Hexagonal HfPdGe from first principles

The starting structure is a calculated one from the Alexandria database (agm002277945).

Method
Our DFT code relaxed the cell in r2SCAN, with our DFT code's soft PAW datasets, plane waves to 500 eV, Gaussian smearing of 0.1 eV. A copy was also relaxed with PBEsol (our DFT code).

Computing times, on virtual CPUs of a shared AMD EPYC server
Method | k-points | One run
r2SCAN (our DFT code) | 10×10×6 | 58 s on 1 CPU
PBEsol (our DFT code) | 10×10×6 | 45 s on 1 CPU
MVS (VASP) | 10×10×6 | not given
MS2 (GPAW) | 10×10×6 | not given
HSE06 (our DFT code) | 8×8×5 | 60 s on 6 CPUs
PBEsol+DMFT (w2dynamics) | 14×14×8 | not given
One run is the wall time to compute the 6-atom cell from scratch, at fixed geometry with those k-points, plus any analysis of its bands, orbitals and charges, which differs between methods. DMFT's k-points and times are for primitive cells, which can have fewer atoms, and one run covers its bands and all the iterations of its loop.

The plasma energy is the unscreened one, from the bands' slopes on the Fermi surface, which was sampled on a fine grid of its own, and not on the k-mesh. It is not the plasmon's energy, which is shifted by transitions between bands. Among metals that have been measured, Drude fits to optical data mostly come within 10% of such values for simple and noble metals. They are up to about 40% lower for transition metals and their compounds, and lower still for strongly correlated ones. The mean over directions is a root mean square. Spin-orbit coupling can matter with Hf: in tests on metals with 5d elements, it lowered the plasma energy by 5% typically and 17% at most. The resistivity is only the part that phonons cause in a perfect, ordered crystal, by the Boltzmann equation with harmonic phonons and no thermal expansion. In tests, half of 74 compounds measured 1.1 to 2 times r2SCAN's value, or 1.2 to 2.1 times PBEsol's, in part from their defects. A quarter measured more, carbides often several times as much, and a few about a third less than was computed. Spin-orbit coupling is left out, and can matter with Hf: in tests with Ta, W, Re, Ir and Pt, leaving it out put the resistivity 4 to 36% low. The mean over directions is the inverse of the mean conductivity, and is near a polycrystal's value.

Structure
The crystal is hexagonal, P63mc (No. 186), with a = 4.269 Å, c = 6.628 Å. Its sites are Ge 2b (2/3, 1/3, 0.278); Pd 2b (1/3, 2/3, 0.175); Hf 2a (0, 0, 0.500).

Properties
Formation energy (eV/atom): r2SCAN gives −0.779, PBEsol gives −0.801
Volume per atom (Å³): r2SCAN gives 17.44, PBEsol gives 17.03
Resistivity from phonons at 300 K (mean over directions), in μΩ cm: PBEsol gives 55.7
Drude plasma energy (mean over directions), in eV: r2SCAN gives 2.12, PBEsol gives 2.37

It has no band gap in r2SCAN. It has none in HSE06 either. Dynamical mean-field theory (PBEsol+DMFT in w2dynamics; U = 5.1 eV and J = 0.7 eV on Pd d) describes the paramagnet at 600 K. Such results depend on U and J. The paramagnet is a Fermi liquid. It has a mass enhancement of 1.0 and no large unscreened d moment.

Stability
At 0 K, r2SCAN finds no imaginary vibration in a supercell of 192 atoms.